Relaxed structures: MoVSTe3

In MoVSTe3, every V atom was replaced by Ti or Ta. Each began in the structure of MoVSTe3, and the atoms and the lattice relaxed within its symmetry.

MoTiSTe3 (P3m1), relaxed in PBE+D3(BJ) (GPAW) (doubtful):
{"group": "P3m1", "cell": {"a": 3.493, "c": 13.025}, "sites": [["Mo", "1a", 0, 0, 0.2425], ["S", "1a", 0, 0, 0.874], ["Te", "1a", 0, 0, 0.6248], ["Te", "1c", "2/3", "1/3", 0.1035], ["Te", "1c", "2/3", "1/3", 0.3817], ["Ti", "1c", "2/3", "1/3", 0.7734]]}

MoTaSTe3 (P3m1), relaxed in PBE+D3(BJ) (GPAW):
{"group": "P3m1", "cell": {"a": 3.471, "c": 13.253}, "sites": [["Mo", "1a", 0, 0, 0.2434], ["S", "1a", 0, 0, 0.8781], ["Ta", "1c", "2/3", "1/3", 0.7692], ["Te", "1a", 0, 0, 0.6225], ["Te", "1c", "2/3", "1/3", 0.1058], ["Te", "1c", "2/3", "1/3", 0.381]]}

MoTaSTe3 (P3m1), held on the lattice of MoVSTe3, relaxed in PBE+D3(BJ) (GPAW):
{"group": "P3m1", "cell": {"a": 3.415, "c": 13.055}, "sites": [["Mo", "1a", 0, 0, 0.2432], ["S", "1a", 0, 0, 0.8814], ["Ta", "1c", "2/3", "1/3", 0.7692], ["Te", "1a", 0, 0, 0.6195], ["Te", "1c", "2/3", "1/3", 0.1024], ["Te", "1c", "2/3", "1/3", 0.3843]]}
